Relaxed structures: MgNi2O4

In MgNi2O4, a fraction x of the Mg atoms was replaced by Zn. Every composition used one cell of 14 atoms with 2 of these sites, and the atoms and the lattice relaxed.

MgNi2O4 (I41/a), spin-polarized, relaxed in rSCAN (VASP):
{"group": "I4_1/a", "origin": 2, "cell": {"a": 5.843, "c": 8.052}, "sites": [["Mg", "4a", 0, 0.25, 0.125], ["Ni", "8d", 0, 0, 0.5], ["O", "16f", 0.0254, 0.0218, 0.734]]}

MgZnNi4O8 (I-4), spin-polarized, relaxed in rSCAN (VASP):
{"group": "I-4", "cell": {"a": 5.84, "c": 8.038}, "sites": [["Mg", "2a", 0, 0, 0], ["Ni", "8g", 0.0006, 0.2509, 0.6254], ["O", "8g", 0.0229, 0.7727, 0.3905], ["O", "8g", 0.0241, 0.2727, 0.8596], ["Zn", "2c", 0, 0.5, 0.25]]}

ZnNi2O4 (Fd-3m), spin-polarized, unstable to distortion according to a learned potential, relaxed in PBEsol (VASP):
{"group": "Fd-3m", "origin": 2, "cell": {"a": 8.159}, "sites": [["Ni", "16c", 0, 0, 0], ["O", "32e", 0.0135, 0.0135, 0.2365], ["Zn", "8b", 0.125, 0.125, 0.625]]}

ZnNi2O4 (Fd-3m), spin-polarized, unstable to distortion according to a learned potential, relaxed in rSCAN (VASP) (doubtful: the cell's symmetry or starting geometry may have kept it from a lower structure):
{"group": "Fd-3m", "origin": 2, "cell": {"a": 8.174}, "sites": [["Ni", "16c", 0, 0, 0], ["O", "32e", 0.013, 0.013, 0.237], ["Zn", "8b", 0.125, 0.125, 0.625]]}
